Relaxed structures: In4GaAs5

In In4GaAs5, every In atom was replaced by Al or Sb. Each began in the structure of In4GaAs5, and the atoms and the lattice relaxed within its symmetry.

Al4GaAs5 (I-4), relaxed in r2SCAN (VASP):
{"group": "I-4", "cell": {"a": 8.973, "c": 5.675}, "sites": [["Al", "8g", 0.1, 0.7999, 0.2497], ["As", "2a", 0, 0, 0], ["As", "8g", 0.1001, 0.2997, 0.4999], ["Ga", "2d", 0, 0.5, 0.75]]}

Sb4GaAs5 (I-4), unstable to distortion according to a learned potential, relaxed in PBEsol (VASP):
{"group": "I-4", "cell": {"a": 8.506, "c": 7.385}, "sites": [["As", "2a", 0, 0, 0], ["As", "8g", 0.0804, 0.7421, 0.417], ["Ga", "2c", 0, 0.5, 0.25], ["Sb", "8g", 0.0982, 0.2595, 0.8182]]}

Sb4GaAs5 (I-4), held on the lattice of In4GaAs5, relaxed in r2SCAN (VASP):
{"group": "I-4", "cell": {"a": 9.513, "c": 6.022}, "sites": [["As", "2a", 0, 0, 0], ["As", "8g", 0.0782, 0.2638, 0.5928], ["Ga", "2d", 0, 0.5, 0.75], ["Sb", "8g", 0.0888, 0.747, 0.1865]]}

Sb4GaAs5 (I-4), held on the lattice of In4GaAs5, relaxed in PBEsol (VASP):
{"group": "I-4", "cell": {"a": 9.489, "c": 6.006}, "sites": [["As", "2a", 0, 0, 0], ["As", "8g", 0.0732, 0.2594, 0.5972], ["Ga", "2d", 0, 0.5, 0.75], ["Sb", "8g", 0.0857, 0.7419, 0.1834]]}
